Sr2NiPtO6 (P-3m1)

Sr2NiPtO6 was modelled from BaNiO3 (P63mc) by replacing 50% of the Ni by Pt in an ordered pattern, then replacing Ba by Sr.

Method
Structure relaxed by PBEsol in the program VASP. Also run on that structure: the hybrid HSE06 (VASP). Relaxed separately: local-orbital LDA+U (SIESTA; U = 5 eV on Ni 3d) and the machine-learned potential CHGNet 0.3.0+D3(BJ).

Computing times, on virtual CPUs of a shared Intel Xeon server
Method | k-points | One run
PBEsol (VASP) | 5×5×5 | not given
LDA+U (SIESTA) | 5×5×5 | 90 s on 2 CPUs
r2SCAN (Quantum ESPRESSO) | 5×5×5 | not given
mBEEF (VASP) | 5×5×5 | not given
DD-PBE0 (VASP) | 3×3×3 | not given
HSE06 (VASP) | 3×3×3 | not given
CHGNet 0.3.0+D3(BJ) | n/a | under 1 s on 1 CPU
One run is the wall time to compute the 10-atom cell from scratch, at fixed geometry with those k-points, plus any analysis of its bands, orbitals and charges, which differs between methods. One run of DD-PBE0 (VASP) leaves out the run for its permittivity. Semilocal runs correct the energies, forces and stresses of HSE06 (VASP) for a coarse k-mesh, and a single run's time leaves them out.

A machine-learned potential finds that this structure, once disturbed, distorts and gains at least 19 meV per atom. The properties listed below are for a state with no moment on Ni. Spin-orbit coupling is left out of the properties listed below, though the crystal holds Pt. The HSE06 k-mesh is coarse, which can put its gap about 0.05 eV off.

Structure
The crystal is trigonal, P-3m1 (No. 164), with a = 5.380 Å, c = 5.149 Å. Its sites are O 6i (0.1563, 0.3127, 0.272); Pt 1a (0, 0, 0); Ni 1b (0, 0, 1/2); Sr 2d (2/3, 1/3, 0.315).

Properties
Property | Method and value
Band gap (eV) | PBEsol gives 0.75, HSE06 gives 2.46, LDA+U gives 1.09
Formation energy (eV/atom) | PBEsol gives −1.680
Volume per atom (Å³) | PBEsol gives 12.91, LDA+U gives 12.44, CHGNet 0.3.0+D3(BJ) gives 12.87
Harmonic-mean electron mass (m_e) | PBEsol gives 1.196, HSE06 gives 1.241, LDA+U gives 1.188
Harmonic-mean hole mass (m_e) | PBEsol gives 2.54
Highest TO phonon at Γ (cm⁻¹) | PBEsol gives 644, CHGNet 0.3.0+D3(BJ) gives 666

In PBEsol the gap is indirect; the valence edge is mainly O p, Ni d and Pt d; the conduction edge is mainly Ni d and O p.

Stability
At 0 K, PBEsol finds it unstable against strain.